Crystal record: BaMgPd2Zn2 (P-3m1)

BaMgPd2Zn2 was modelled from BaMgPt2Zn2 (P-3m1) by replacing Pt by Pd.

Method
We optimised the atoms and lattice with plane-wave r2SCAN in our DFT code, keeping the symmetry. For comparison we relaxed it with the hybrid HSE06 (our DFT code) and PBEsol (our DFT code).

Computing times, on virtual CPUs of a shared AMD EPYC server
Method | k-points | One run
r2SCAN (our DFT code) | 9×9×5 | 45 s on 1 CPU
r2SCAN (GPAW) | 9×9×5 | not given
PBEsol (our DFT code) | 9×9×5 | 34 s on 1 CPU
r2SCAN+rVV10 (our DFT code) | 9×9×5 | 25 s on 1 CPU
HSE06 (our DFT code) | 7×7×4 | 35 s on 4 CPUs
One run is the wall time to compute the 6-atom cell from scratch, at fixed geometry with those k-points, plus any analysis of its bands, orbitals and charges, which differs between methods.

HSE06 tends to make a metal's bands too wide and its moments too large, so a GGA is often nearer to measurement. The density of states is a broadened average over interpolated bands, and can be 20% or more from the value at the Fermi level itself.

Structure
data_BaMgPd2Zn2
_symmetry_space_group_name_H-M 'P-3m1'
_symmetry_Int_Tables_number 164
_cell_length_a 4.432
_cell_length_b 4.432
_cell_length_c 7.586
_cell_angle_alpha 90
_cell_angle_beta 90
_cell_angle_gamma 120
loop_
_atom_site_label
_atom_site_fract_x
_atom_site_fract_y
_atom_site_fract_z
Mg1 0 0 0.5
Zn1 0.6667 0.3333 0.3263
Ba1 0 0 0
Pd1 0.3333 0.6667 0.3289

Stability
At 0 K, r2SCAN finds no imaginary vibration at the zone centre.

Properties
Formation energy (eV/atom): r2SCAN gives −0.537, HSE06 gives −0.599, PBEsol gives −0.492
Volume per atom (Å³): r2SCAN gives 21.50, HSE06 gives 21.98, PBEsol gives 20.84
Bulk modulus (GPa): HSE06 gives 54, PBEsol gives 63
Density of states at E_F (states/eV per atom): r2SCAN gives 0.41, HSE06 gives 0.33, PBEsol gives 0.42
Shear modulus (GPa): HSE06 gives 18, PBEsol gives 25
Debye temperature from elasticity (K): HSE06 gives 203, PBEsol gives 232

It has no band gap in r2SCAN. It has none in HSE06 either. r2SCAN-L in the program VASP has no result, as it failed a test of convergence.